Relaxed structures: Ga3AsSb2

Biaxial strain was applied to Ga3AsSb2 in the (0001) plane. Positive strain is tensile. Indices refer to the conventional cell of the ordered crystal (P3m1). On the cubic axes of the simpler crystal in which As and Sb aren't told apart, (0001) is of the type {111}. The atoms and the rest of the lattice relaxed, so that the only stress is the imposed one.

Ga3AsSb2 (P3m1), relaxed in PBE+D3 (CP2K):
{"group": "P3m1", "cell": {"a": 4.278, "c": 10.471}, "sites": [["As", "1a", 0, 0, 0.9162], ["Ga", "1a", 0, 0, 0.6784], ["Ga", "1b", "1/3", "2/3", 0.9881], ["Ga", "1c", "2/3", "1/3", 0.3341], ["Sb", "1b", "1/3", "2/3", 0.2442], ["Sb", "1c", "2/3", "1/3", 0.589]]}

Ga3AsSb2 (P3m1), +1% biaxial strain in the (0001) plane, relaxed in r2SCAN (VASP):
{"group": "P3m1", "cell": {"a": 4.277, "c": 10.323}, "sites": [["As", "1a", 0, 0, 0.9164], ["Ga", "1a", 0, 0, 0.6781], ["Ga", "1b", "1/3", "2/3", 0.9875], ["Ga", "1c", "2/3", "1/3", 0.3333], ["Sb", "1b", "1/3", "2/3", 0.2451], ["Sb", "1c", "2/3", "1/3", 0.5897]]}

Ga3AsSb2 (P3m1), +1% biaxial strain in the (0001) plane, relaxed in LDA (GPAW):
{"group": "P3m1", "cell": {"a": 4.224, "c": 10.188}, "sites": [["As", "1a", 0, 0, 0.9174], ["Ga", "1a", 0, 0, 0.6775], ["Ga", "1b", "1/3", "2/3", 0.9876], ["Ga", "1c", "2/3", "1/3", 0.3331], ["Sb", "1b", "1/3", "2/3", 0.245], ["Sb", "1c", "2/3", "1/3", 0.5894]]}

Ga3AsSb2 (P3m1), +1% biaxial strain in the (0001) plane, relaxed in PBE+D3 (CP2K):
{"group": "P3m1", "cell": {"a": 4.321, "c": 10.415}, "sites": [["As", "1a", 0, 0, 0.9168], ["Ga", "1a", 0, 0, 0.6783], ["Ga", "1b", "1/3", "2/3", 0.9857], ["Ga", "1c", "2/3", "1/3", 0.334], ["Sb", "1b", "1/3", "2/3", 0.2447], ["Sb", "1c", "2/3", "1/3", 0.5905]]}

Ga3AsSb2 (P3m1), +2% biaxial strain in the (0001) plane, relaxed in r2SCAN (VASP):
{"group": "P3m1", "cell": {"a": 4.319, "c": 10.277}, "sites": [["As", "1a", 0, 0, 0.9169], ["Ga", "1a", 0, 0, 0.6774], ["Ga", "1b", "1/3", "2/3", 0.9869], ["Ga", "1c", "2/3", "1/3", 0.3326], ["Sb", "1b", "1/3", "2/3", 0.2458], ["Sb", "1c", "2/3", "1/3", 0.5904]]}

Ga3AsSb2 (P3m1), +2% biaxial strain in the (0001) plane, relaxed in LDA (GPAW):
{"group": "P3m1", "cell": {"a": 4.266, "c": 10.135}, "sites": [["As", "1a", 0, 0, 0.918], ["Ga", "1a", 0, 0, 0.6767], ["Ga", "1b", "1/3", "2/3", 0.987], ["Ga", "1c", "2/3", "1/3", 0.3323], ["Sb", "1b", "1/3", "2/3", 0.2459], ["Sb", "1c", "2/3", "1/3", 0.5902]]}

Ga3AsSb2 (P3m1), +2% biaxial strain in the (0001) plane, relaxed in PBE+D3 (CP2K):
{"group": "P3m1", "cell": {"a": 4.364, "c": 10.374}, "sites": [["As", "1a", 0, 0, 0.9172], ["Ga", "1a", 0, 0, 0.6778], ["Ga", "1b", "1/3", "2/3", 0.9851], ["Ga", "1c", "2/3", "1/3", 0.3335], ["Sb", "1b", "1/3", "2/3", 0.2453], ["Sb", "1c", "2/3", "1/3", 0.5911]]}

Ga3AsSb2 (P3m1), +3% biaxial strain in the (0001) plane, relaxed in r2SCAN (VASP):
{"group": "P3m1", "cell": {"a": 4.361, "c": 10.232}, "sites": [["As", "1a", 0, 0, 0.9174], ["Ga", "1a", 0, 0, 0.6768], ["Ga", "1b", "1/3", "2/3", 0.9864], ["Ga", "1c", "2/3", "1/3", 0.3319], ["Sb", "1b", "1/3", "2/3", 0.2466], ["Sb", "1c", "2/3", "1/3", 0.5911]]}

Ga3AsSb2 (P3m1), +3% biaxial strain in the (0001) plane, relaxed in LDA (GPAW):
{"group": "P3m1", "cell": {"a": 4.308, "c": 10.084}, "sites": [["As", "1a", 0, 0, 0.9186], ["Ga", "1a", 0, 0, 0.6759], ["Ga", "1b", "1/3", "2/3", 0.9864], ["Ga", "1c", "2/3", "1/3", 0.3315], ["Sb", "1b", "1/3", "2/3", 0.2467], ["Sb", "1c", "2/3", "1/3", 0.591]]}

Ga3AsSb2 (P3m1), +3% biaxial strain in the (0001) plane, relaxed in PBE+D3 (CP2K):
{"group": "P3m1", "cell": {"a": 4.406, "c": 10.335}, "sites": [["As", "1a", 0, 0, 0.9176], ["Ga", "1a", 0, 0, 0.6773], ["Ga", "1b", "1/3", "2/3", 0.9846], ["Ga", "1c", "2/3", "1/3", 0.3329], ["Sb", "1b", "1/3", "2/3", 0.2458], ["Sb", "1c", "2/3", "1/3", 0.5917]]}

Ga3AsSb2 (P3m1), +3% biaxial strain in the (0001) plane, other dimensions held, relaxed in r2SCAN (VASP):
{"group": "P3m1", "cell": {"a": 4.361, "c": 10.369}, "sites": [["As", "1a", 0, 0, 0.9164], ["Ga", "1a", 0, 0, 0.6773], ["Ga", "1b", "1/3", "2/3", 0.9872], ["Ga", "1c", "2/3", "1/3", 0.3326], ["Sb", "1b", "1/3", "2/3", 0.2461], ["Sb", "1c", "2/3", "1/3", 0.5905]]}

Ga3AsSb2 (P3m1), +3% biaxial strain in the (0001) plane, other dimensions held, relaxed in LDA (GPAW):
{"group": "P3m1", "cell": {"a": 4.308, "c": 10.242}, "sites": [["As", "1a", 0, 0, 0.9174], ["Ga", "1a", 0, 0, 0.6767], ["Ga", "1b", "1/3", "2/3", 0.9873], ["Ga", "1c", "2/3", "1/3", 0.3324], ["Sb", "1b", "1/3", "2/3", 0.246], ["Sb", "1c", "2/3", "1/3", 0.5902]]}
